WTiSiGe3 (Amm2)

WTiSiGe3 was modelled from WMoSiGe3 (Amm2; itself made from MoGe2 by substitution) by replacing Mo by Ti.

Our DFT code relaxed the cell in r2SCAN, with our DFT code's soft PAW datasets, plane waves to 500 eV, Gaussian smearing of 0.1 eV. A copy was also relaxed with PBEsol (our DFT code).

Computing times, on virtual CPUs of a shared AMD EPYC server
Method | k-points | One run
r2SCAN (our DFT code) | 9×10×10 | 1.7 min on 1 CPU
PBEsol (our DFT code) | 9×10×10 | 69 s on 1 CPU
MS-B86bl (VASP) | 9×10×10 | not given
LAK (VASP) | 9×10×10 | not given
HSE06 (our DFT code) | 7×8×8 | 98 s on 4 CPUs
One run is the wall time to compute the 6-atom cell from scratch, at fixed geometry with those k-points, plus any analysis of its bands, orbitals and charges, which differs between methods.

The plasma energy is the unscreened one, from the bands' slopes on the Fermi surface, which was sampled on a fine grid of its own, and not on the k-mesh. It is not the plasmon's energy, which is shifted by transitions between bands. Among metals that have been measured, Drude fits to optical data mostly come within 10% of such values for simple and noble metals. They are up to about 40% lower for transition metals and their compounds, and lower still for strongly correlated ones. The mean over directions is a root mean square. Spin-orbit coupling can matter with W: in tests on metals with 5d elements, it lowered the plasma energy by 5% typically and 17% at most. The resistivity is only the part that phonons cause in a perfect, ordered crystal, by the Boltzmann equation with harmonic phonons and no thermal expansion. In tests, half of 74 compounds measured 1.1 to 2 times r2SCAN's value, or 1.2 to 2.1 times PBEsol's, in part from their defects. A quarter measured more, carbides often several times as much, and a few about a third less than was computed. Spin-orbit coupling is left out, and can matter with W: in tests with Ta, W, Re, Ir and Pt, leaving it out put the resistivity 4 to 36% low. The mean over directions is the inverse of the mean conductivity, and is near a polycrystal's value.

The crystal is orthorhombic (Amm2). Its primitive cell in POSCAR format:
WTiSiGe3
1.0
4.6559 0 0
0 2.3433 4.1132
0 -2.3433 4.1132
Si Ge Ti W
1 3 1 1
Direct
0 0.3368 0.3368
0 0.6656 0.6656
0.5 0.8373 0.8373
0.5 0.1637 0.1637
0 0.0001 0.0001
0.5 0.4965 0.4965

At 0 K, r2SCAN finds no imaginary vibration in a supercell of 162 atoms.

Property | r2SCAN | PBEsol
Formation energy (eV/atom) | −0.129 | −0.285
Volume per atom (Å³) | 14.96 | 14.77
Resistivity from phonons at 300 K (mean over directions), in μΩ cm | 15.0 | 14.5
Drude plasma energy (mean over directions), in eV | 5.10 | 4.91

It has no band gap in r2SCAN, and the states at the Fermi level are mainly Ti d and W d. It has none in HSE06 either.